Relaxed structures: Fe2CrCSn

One point defect at a time was put into Fe2CrCSn: Fe-on-Cr antisite; Cr-on-Sn antisite. The perfect cell has 30 atoms. Its lattice was held, and the atoms relaxed.

A neutral Fe-on-Cr antisite in Fe2CrCSn (P4/mmm), 30-atom cell, spin-polarized, relaxed in r2SCAN:
{"group": "C2/m", "cell": {"a": 11.27, "b": 7.812, "c": 9.013, "beta": 110.44}, "sites": [["C", "4i", 0.0799, 0, 0.8394], ["C", "4i", 0.0837, 0.5, 0.8327], ["C", "4i", 0.2484, 0, 0.5039], ["Cr", "2b", 0, 0.5, 0], ["Cr", "4i", 0.1636, 0, 0.6729], ["Cr", "4i", 0.168, 0.5, 0.6637], ["Fe", "2a", 0, 0, 0], ["Fe", "4f", 0.25, 0.25, 0.5], ["Fe", "4i", 0.0835, 0.5, 0.3328], ["Fe", "4i", 0.0845, 0, 0.3323], ["Fe", "4i", 0.2481, 0, 0.0037], ["Fe", "8j", 0.0819, 0.2511, 0.8363], ["Sn", "4h", 0, 0.2496, 0.5], ["Sn", "8j", 0.1662, 0.2491, 0.1656]]}

A neutral Fe-on-Cr antisite in Fe2CrCSn (P4/mmm), 30-atom cell, spin-polarized, relaxed in PBEsol (doubtful):
{"group": "C2/m", "cell": {"a": 10.89, "b": 7.654, "c": 8.641, "beta": 109.06}, "sites": [["C", "4i", 0.0823, 0, 0.8354], ["C", "4i", 0.0835, 0.5, 0.8332], ["C", "4i", 0.2495, 0, 0.5014], ["Cr", "2b", 0, 0.5, 0], ["Cr", "4i", 0.1654, 0, 0.6659], ["Cr", "4i", 0.1658, 0.5, 0.6653], ["Fe", "2a", 0, 0, 0], ["Fe", "4f", 0.25, 0.25, 0.5], ["Fe", "4i", 0.084, 0, 0.3311], ["Fe", "4i", 0.0842, 0.5, 0.3307], ["Fe", "4i", 0.2497, 0, 0.9999], ["Fe", "8j", 0.0853, 0.2495, 0.8354], ["Sn", "4h", 0, 0.2495, 0.5], ["Sn", "8j", 0.1653, 0.2471, 0.163]]}

A neutral Cr-on-Sn antisite in Fe2CrCSn (P4/mmm), 30-atom cell, spin-polarized, relaxed in PBEsol (doubtful):
{"group": "C2/m", "cell": {"a": 10.89, "b": 7.654, "c": 8.641, "beta": 109.06}, "sites": [["C", "4f", 0.25, 0.25, 0.5], ["C", "8j", 0.0823, 0.2511, 0.8327], ["Cr", "2d", 0, 0.5, 0.5], ["Cr", "4g", 0, 0.2485, 0], ["Cr", "8j", 0.1595, 0.2602, 0.6599], ["Fe", "4e", 0.25, 0.25, 0], ["Fe", "4i", 0.0744, 0.5, 0.82], ["Fe", "4i", 0.0795, 0, 0.8285], ["Fe", "4i", 0.2412, 0.5, 0.4976], ["Fe", "8j", 0.0822, 0.261, 0.339], ["Sn", "2c", 0, 0, 0.5], ["Sn", "4i", 0.1687, 0, 0.1705], ["Sn", "4i", 0.1694, 0.5, 0.1697]]}

A neutral Cr-on-Sn antisite in Fe2CrCSn (P4/mmm), 30-atom cell, spin-polarized, relaxed in r2SCAN (second run):
{"group": "C2/m", "cell": {"a": 11.27, "b": 7.812, "c": 9.014, "beta": 110.44}, "sites": [["C", "4f", 0.25, 0.25, 0.5], ["C", "8j", 0.0825, 0.2514, 0.8305], ["Cr", "2d", 0, 0.5, 0.5], ["Cr", "4g", 0, 0.2454, 0], ["Cr", "8j", 0.17, 0.2443, 0.6701], ["Fe", "4e", 0.25, 0.25, 0], ["Fe", "4i", 0.0832, 0.5, 0.8341], ["Fe", "4i", 0.0841, 0, 0.8353], ["Fe", "4i", 0.2486, 0.5, 0.4994], ["Fe", "8j", 0.0836, 0.2492, 0.3344], ["Sn", "2c", 0, 0, 0.5], ["Sn", "4i", 0.1637, 0.5, 0.1652], ["Sn", "4i", 0.1693, 0, 0.1699]]}
